Relaxed structures: TaWSe4

In a sheet of TaWSe4, one Ta atom in 6 was replaced by V, Fe or Sb. All runs used one cell of 36 atoms, in which the atoms and the in-plane lattice relaxed.

A sheet of TaWSe4, relaxed in PBE:
36
Lattice="5.9028 -10.209 0 5.9028 10.209 0 0 0 16.4103" pbc="T T F"
Se 3.926 -3.403 6.514
Se 9.829 -3.403 6.514
Se 3.926 0 6.514
Se 9.829 0 6.514
Se 3.926 3.403 6.514
Se 9.829 3.403 6.514
Se 6.916 -5.105 6.559
Se 1.014 -1.702 6.559
Se 6.916 -1.702 6.559
Se 1.014 1.702 6.559
Se 6.916 1.702 6.559
Se 6.916 5.105 6.559
Ta 4.891 -5.105 8.206
W 2.006 -3.403 8.206
W 7.909 -3.403 8.206
Ta 4.891 -1.701 8.206
Ta 10.794 -1.701 8.206
W 2.006 0 8.206
W 7.909 0 8.206
Ta 4.891 1.701 8.206
Ta 10.794 1.701 8.206
W 2.006 3.403 8.206
W 7.909 3.403 8.206
Ta 4.891 5.105 8.206
Se 6.916 -5.105 9.853
Se 3.926 -3.403 9.898
Se 9.829 -3.403 9.898
Se 1.014 -1.702 9.853
Se 6.916 -1.702 9.853
Se 3.926 0 9.898
Se 9.829 0 9.898
Se 1.014 1.702 9.853
Se 6.916 1.702 9.853
Se 3.926 3.403 9.898
Se 9.829 3.403 9.898
Se 6.916 5.105 9.853

V substituting for Ta in a sheet of TaWSe4, 1 in 6, spin-polarized, relaxed in PBE:
36
Lattice="5.8822 -10.1654 0 5.8822 10.1654 0 0 0 16.4103" pbc="T T F"
Se 3.917 -3.376 6.505
Se 9.79 0.002 6.501
Se 3.94 0.059 6.541
Se 3.94 3.329 6.541
Se 9.79 3.386 6.501
Se 3.917 6.764 6.505
Se 6.898 -5.086 6.561
Se 1.015 -1.691 6.561
Se 6.891 -1.69 6.557
Se 1.009 1.694 6.555
Se 6.832 1.694 6.605
Se 6.891 5.078 6.557
Ta 4.86 -5.083 8.206
W 2.013 -3.384 8.206
W 7.895 -3.393 8.206
Ta 4.865 -1.668 8.206
Ta 10.743 -1.694 8.206
W 2.009 0.006 8.206
W 7.888 0 8.206
V 4.855 1.694 8.206
Ta 10.751 1.694 8.206
W 2.009 3.382 8.206
W 7.888 3.388 8.206
Ta 4.865 5.056 8.206
Se 6.832 1.694 9.807
Se 6.898 -5.086 9.851
Se 3.917 -3.376 9.906
Se 1.015 -1.691 9.851
Se 6.891 -1.69 9.855
Se 9.79 0.002 9.911
Se 3.94 0.059 9.871
Se 1.009 1.694 9.857
Se 3.94 3.329 9.871
Se 9.79 3.386 9.911
Se 6.891 5.078 9.855
Se 3.917 6.764 9.906

Fe substituting for Ta in a sheet of TaWSe4, 1 in 6, spin-polarized, relaxed in PBE:
36
Lattice="5.8581 -10.1065 0 5.8581 10.1065 0 0 0 16.4103" pbc="T T F"
Se 6.877 -5.055 6.549
Se 3.905 -3.349 6.515
Se 1.019 -1.682 6.549
Se 6.867 -1.679 6.533
Se 9.74 0.015 6.496
Se 1.012 1.684 6.527
Se 9.74 3.354 6.496
Se 6.867 5.047 6.533
Se 3.905 6.717 6.515
Se 3.938 0.107 6.584
Se 6.753 1.684 6.649
Se 3.938 3.262 6.584
Ta 4.884 -8.422 8.206
Ta 4.851 -5.072 8.206
W 1.992 -3.362 8.206
W 7.85 -3.375 8.206
Ta 10.709 -1.666 8.206
Ta 4.882 -1.638 8.206
W 1.968 0.016 8.206
W 7.833 -0.028 8.206
Fe 4.847 1.684 8.206
W 1.968 3.353 8.206
W 7.833 3.397 8.206
Ta 4.882 5.007 8.206
Se 3.938 0.107 9.828
Se 6.753 1.684 9.763
Se 3.938 3.262 9.828
Se 6.877 -5.055 9.863
Se 3.905 -3.349 9.897
Se 1.019 -1.682 9.863
Se 6.867 -1.679 9.879
Se 9.74 0.015 9.916
Se 1.012 1.684 9.885
Se 9.74 3.354 9.916
Se 6.867 5.047 9.879
Se 3.905 6.717 9.897

Sb substituting for Ta in a sheet of TaWSe4, 1 in 6, relaxed in PBE:
36
Lattice="5.9465 -10.2285 0 5.9465 10.2285 0 0 0 16.4103" pbc="T T F"
Se 4.051 -6.813 6.489
Se 6.925 -5.02 6.482
Se 3.895 -3.471 6.485
Se 9.841 -3.348 6.485
Se 3.83 -0.155 6.537
Se 9.997 -0.006 6.489
Se 3.83 3.565 6.537
Se 6.925 8.43 6.482
Se 6.955 -1.643 6.566
Se 1.077 1.705 6.58
Se 7.185 1.705 6.566
Se 6.955 5.053 6.566
Ta 4.966 -8.524 8.206
W 7.812 -6.681 8.206
Ta 5.008 -5.098 8.206
W 7.897 -3.387 8.206
Ta 4.901 -1.869 8.206
W 1.865 -0.138 8.206
W 8.116 -0.05 8.206
Sb 4.961 1.705 8.206
W 8.116 3.459 8.206
Ta 4.901 5.278 8.206
W 7.897 6.797 8.206
Ta 5.008 8.508 8.206
Se 6.955 -1.643 9.846
Se 1.077 1.705 9.832
Se 7.185 1.705 9.846
Se 6.955 5.053 9.846
Se 4.051 -6.813 9.923
Se 6.925 -5.02 9.93
Se 3.895 -3.471 9.927
Se 9.841 -3.348 9.927
Se 3.83 -0.155 9.875
Se 9.997 -0.006 9.923
Se 3.83 3.565 9.875
Se 6.925 8.43 9.93
